Trigonal GaAl2B3P6 from first principles

This crystal was derived from GaAl2B3N6 (P3m1; itself made from AlN by substitution) by replacing N by P.

r2SCAN: meta-GGA DFT (our DFT code), gave the structure
HSEsol: hybrid DFT (VASP), at the r2SCAN geometry
PBEsol: plane-wave DFT (our DFT code), relaxed for itself

Computing times, on virtual CPUs of a shared Intel Xeon (Granite Rapids) server
Method | k-points | One run
r2SCAN (our DFT code) | 9×9×2 | 64 s on 1 CPU
r2SCAN (VASP) | 9×9×2 | not given
PBEsol (our DFT code) | 9×9×2 | 46 s on 1 CPU
HSEsol (VASP) | 5×5×1 | not given
One run is the wall time to compute the 12-atom cell from scratch, at fixed geometry with those k-points, plus any analysis of its bands, orbitals and charges, which differs between methods.

The formation energy's elemental references include orthorhombic P.

Method | Band gap (eV) | Formation energy (eV/atom) | Volume per atom (Å³) | Bulk modulus (GPa)
r2SCAN | 0.69 | −0.276 | 15.92 | n/a
HSEsol | 1.12 | n/a | n/a | n/a
PBEsol | 0.24 | −0.196 | 15.69 | 110

In r2SCAN the gap is indirect; the valence edge is mainly P p.

At 0 K, PBEsol finds no imaginary vibration at the zone centre.

The crystal is trigonal (P3m1). Its primitive cell in fractional coordinates:
a, b, c = 3.509, 3.509, 17.907 Å; α, β, γ = 90°, 90°, 120°
B 0.3333 0.6667 0.6699
B 0.6667 0.3333 0.1515
B 0.3333 0.6667 0.0044
P 0.6667 0.3333 0.7048
P 0.3333 0.6667 0.8937
P 0.6667 0.3333 0.3723
P 0.3333 0.6667 0.5589
P 0.6667 0.3333 0.0399
P 0.3333 0.6667 0.1865
Al 0.6667 0.3333 0.8376
Al 0.6667 0.3333 0.5029
Ga 0.3333 0.6667 0.3174